Gd6TaO12 (R-3)

Gd6TaO12 was built from Y6TaO12 (R-3) by replacing Y by Gd.

Structure relaxed by PBEsol in the program VASP. Relaxed separately: the machine-learned potential MACE-MPA-0.

Computing times, on virtual CPUs of a shared Intel Xeon server
Method | k-points | One run
PBEsol (VASP) | 5×5×5 | 6 min on 16 CPUs
r2SCAN (VASP) | 5×5×5 | 18 min on 16 CPUs
OFR2 (VASP) | 5×5×5 | 8.1 min on 16 CPUs
MACE-MPA-0 | n/a | 1.1 s on 1 CPU
One run is the wall time to compute the 19-atom cell from scratch, at fixed geometry with those k-points, plus any analysis of its bands, orbitals and charges, which differs between methods.

PBEsol often misses the gap of magnetic compounds like this one. PBEsol: Without U the 4f levels lie too near the Fermi level. The density of states is a broadened average over interpolated bands, and can be 20% or more from the value at the Fermi level itself. The spins were started parallel, and another order may lie lower.

Formation energy (eV/atom): PBEsol gives −3.432, MACE-MPA-0 gives −3.508
Spin moment per atom (μB): PBEsol gives 2.16
Volume per atom (Å³): PBEsol gives 13.78, MACE-MPA-0 gives 14.33
Bulk modulus (GPa): MACE-MPA-0 gives 146
Density of states within 0.4 eV of E_F (states/eV per atom): PBEsol gives 0.26

It has no band gap in PBEsol, and the states at the Fermi level are mainly O p and Gd f.

At 0 K, MACE-MPA-0 finds no imaginary vibration at the zone centre.

Trigonal, R-3 (No. 148, hexagonal axes), with a = 9.833 Å, c = 9.380 Å
O 18f (0.1095, 0.6305, 0.068), 18f (0.1912, 0.0403, 0.111)
Gd 18f (0.1222, 0.4066, 0.017)
Ta 3a (0, 0, 0)